Relaxed structures: Ta2WCo9

In Ta2WCo9, every W atom was replaced by Ti or Mo. Each began in the structure of Ta2WCo9, and the atoms and the lattice relaxed within its symmetry.

Ta2WCo9 (R3m), relaxed in LDA (SIESTA):
{"group": "R3m", "cell": {"a": 5.023, "c": 18.264}, "sites": [["Co", "9b", 0.0032, 0.5016, 0.9991], ["Co", "9b", 0.0177, 0.5088, 0.2231], ["Co", "9b", 0.1742, 0.3484, 0.1112], ["Ta", "3a", 0, 0, 0.0002], ["Ta", "3a", 0, 0, 0.7807], ["W", "3a", 0, 0, 0.2187]]}

Ta2TiCo9 (R3m), relaxed in PBEsol (VASP):
{"group": "R3m", "cell": {"a": 5.067, "c": 18.389}, "sites": [["Co", "9b", 0.003, 0.5015, 0.9993], ["Co", "9b", 0.0188, 0.5094, 0.2232], ["Co", "9b", 0.1753, 0.3505, 0.111], ["Ta", "3a", 0, 0, 0.0003], ["Ta", "3a", 0, 0, 0.7808], ["Ti", "3a", 0, 0, 0.2183]]}

Ta2TiCo9 (R3m), relaxed in LDA (SIESTA):
{"group": "R3m", "cell": {"a": 5.017, "c": 18.222}, "sites": [["Co", "9b", 0.016, 0.508, 0.2224], ["Co", "9b", 0.168, 0.3361, 0.3339], ["Co", "9b", 0.1756, 0.3511, 0.1101], ["Ta", "3a", 0, 0, 0.2192], ["Ta", "3a", 0, 0, 0.9998], ["Ti", "3a", 0, 0, 0.7815]]}

Ta2MoCo9 (R3m), relaxed in r2SCAN (VASP):
{"group": "R3m", "cell": {"a": 5.086, "c": 18.482}, "sites": [["Co", "9b", 0.0147, 0.5074, 0.2219], ["Co", "9b", 0.1688, 0.3376, 0.3344], ["Co", "9b", 0.1766, 0.3531, 0.1101], ["Mo", "3a", 0, 0, 0.7813], ["Ta", "3a", 0, 0, 0.2195], ["Ta", "3a", 0, 0, 0.9998]]}

Ta2MoCo9 (R3m), relaxed in LDA (SIESTA):
{"group": "R3m", "cell": {"a": 5.02, "c": 18.241}, "sites": [["Co", "9b", 0.0038, 0.5019, 0.9991], ["Co", "9b", 0.0183, 0.5091, 0.2231], ["Co", "9b", 0.1738, 0.3476, 0.1114], ["Mo", "3a", 0, 0, 0.2188], ["Ta", "3a", 0, 0, 0.7807], ["Ta", "3a", 0, 0, 0]]}
